Relaxed structures: ZnHfN2

In ZnHfN2, one N atom in 18 (6-fold site) was replaced by C, Si or Ge. All runs used one cell of 36 atoms, in which the atoms and the lattice relaxed.

C substituting for N (6-fold site) in ZnHfN2 (P3m1), 1 in 18, spin-polarized, relaxed in r2SCAN:
{"group": "R3m", "cell": {"a": 9.758, "c": 15.836}, "sites": [["C", "3a", 0, 0, 0.8268], ["Hf", "9b", 0.2217, 0.1108, 0.7396], ["Hf", "9b", 0.222, 0.111, 0.0724], ["Hf", "9b", 0.2221, 0.4443, 0.0721], ["N", "3a", 0, 0, 0.1572], ["N", "3a", 0, 0, 0.4907], ["N", "9b", 0.1107, 0.5553, 0.3439], ["N", "9b", 0.1108, 0.5554, 0.6773], ["N", "9b", 0.1109, 0.2217, 0.3438], ["N", "18c", 0.0002, 0.3355, 0.8238], ["Zn", "9b", 0.1091, 0.2183, 0.8882], ["Zn", "9b", 0.1109, 0.5555, 0.8887], ["Zn", "9b", 0.111, 0.222, 0.5553]]}

C substituting for N (6-fold site) in ZnHfN2 (P3m1), 1 in 18, spin-polarized, relaxed in PBEsol:
{"group": "R3m", "cell": {"a": 9.716, "c": 15.746}, "sites": [["C", "3a", 0, 0, 0.8266], ["Hf", "9b", 0.2212, 0.1106, 0.74], ["Hf", "9b", 0.2221, 0.1111, 0.0728], ["Hf", "9b", 0.2222, 0.4443, 0.0723], ["N", "3a", 0, 0, 0.1575], ["N", "3a", 0, 0, 0.4909], ["N", "9b", 0.1105, 0.5552, 0.3436], ["N", "9b", 0.1108, 0.5554, 0.6771], ["N", "9b", 0.1109, 0.2217, 0.3435], ["N", "18c", 0.0003, 0.3354, 0.8241], ["Zn", "9b", 0.1088, 0.2176, 0.8879], ["Zn", "9b", 0.1109, 0.5554, 0.8885], ["Zn", "9b", 0.1111, 0.5555, 0.2216]]}

Si substituting for N (6-fold site) in ZnHfN2 (P3m1), 1 in 18, spin-polarized, relaxed in r2SCAN:
{"group": "R3m", "cell": {"a": 9.875, "c": 15.856}, "sites": [["Hf", "9b", 0.2191, 0.4382, 0.4036], ["Hf", "9b", 0.221, 0.1105, 0.0688], ["Hf", "9b", 0.2219, 0.4438, 0.0737], ["N", "3a", 0, 0, 0.154], ["N", "3a", 0, 0, 0.4911], ["N", "9b", 0.1078, 0.5539, 0.6773], ["N", "9b", 0.1104, 0.2207, 0.3437], ["N", "9b", 0.1105, 0.221, 0.6779], ["N", "18c", 0.0007, 0.3411, 0.8222], ["Si", "3a", 0, 0, 0.8527], ["Zn", "9b", 0.0732, 0.5366, 0.5555], ["Zn", "9b", 0.1102, 0.2204, 0.221], ["Zn", "9b", 0.1108, 0.2216, 0.5552]]}

Si substituting for N (6-fold site) in ZnHfN2 (P3m1), 1 in 18, spin-polarized, relaxed in PBEsol:
{"group": "R3m", "cell": {"a": 9.832, "c": 15.758}, "sites": [["Hf", "9b", 0.2194, 0.4388, 0.404], ["Hf", "9b", 0.2212, 0.1106, 0.0692], ["Hf", "9b", 0.222, 0.4441, 0.0736], ["N", "3a", 0, 0, 0.1543], ["N", "3a", 0, 0, 0.4911], ["N", "9b", 0.1083, 0.5541, 0.6771], ["N", "9b", 0.1104, 0.2209, 0.3434], ["N", "9b", 0.1105, 0.221, 0.6777], ["N", "18c", 0.0005, 0.3407, 0.8223], ["Si", "3a", 0, 0, 0.8539], ["Zn", "9b", 0.0718, 0.5359, 0.5554], ["Zn", "9b", 0.1101, 0.2202, 0.2207], ["Zn", "9b", 0.111, 0.222, 0.5548]]}

Ge substituting for N (6-fold site) in ZnHfN2 (P3m1), 1 in 18, spin-polarized, relaxed in r2SCAN:
{"group": "R3m", "cell": {"a": 9.882, "c": 15.876}, "sites": [["Ge", "3a", 0, 0, 0.8523], ["Hf", "9b", 0.2188, 0.4375, 0.4027], ["Hf", "9b", 0.221, 0.1105, 0.0688], ["Hf", "9b", 0.2219, 0.4438, 0.074], ["N", "3a", 0, 0, 0.1539], ["N", "3a", 0, 0, 0.4912], ["N", "9b", 0.1075, 0.5537, 0.6778], ["N", "9b", 0.1102, 0.2204, 0.3436], ["N", "9b", 0.1106, 0.2211, 0.6777], ["N", "18c", 0.0007, 0.341, 0.8221], ["Zn", "9b", 0.07, 0.535, 0.5565], ["Zn", "9b", 0.1102, 0.2204, 0.2209], ["Zn", "9b", 0.111, 0.5555, 0.2217]]}

Ge substituting for N (6-fold site) in ZnHfN2 (P3m1), 1 in 18, spin-polarized, relaxed in PBEsol:
{"group": "R3m", "cell": {"a": 9.839, "c": 15.776}, "sites": [["Ge", "3a", 0, 0, 0.8536], ["Hf", "9b", 0.219, 0.438, 0.4031], ["Hf", "9b", 0.2212, 0.1106, 0.0692], ["Hf", "9b", 0.222, 0.4441, 0.0739], ["N", "3a", 0, 0, 0.1543], ["N", "3a", 0, 0, 0.4912], ["N", "9b", 0.1079, 0.554, 0.6776], ["N", "9b", 0.1102, 0.2205, 0.3433], ["N", "9b", 0.1106, 0.2211, 0.6775], ["N", "18c", 0.0005, 0.3407, 0.8222], ["Zn", "9b", 0.0684, 0.5342, 0.5563], ["Zn", "9b", 0.11, 0.2201, 0.2206], ["Zn", "9b", 0.1107, 0.5554, 0.2213]]}
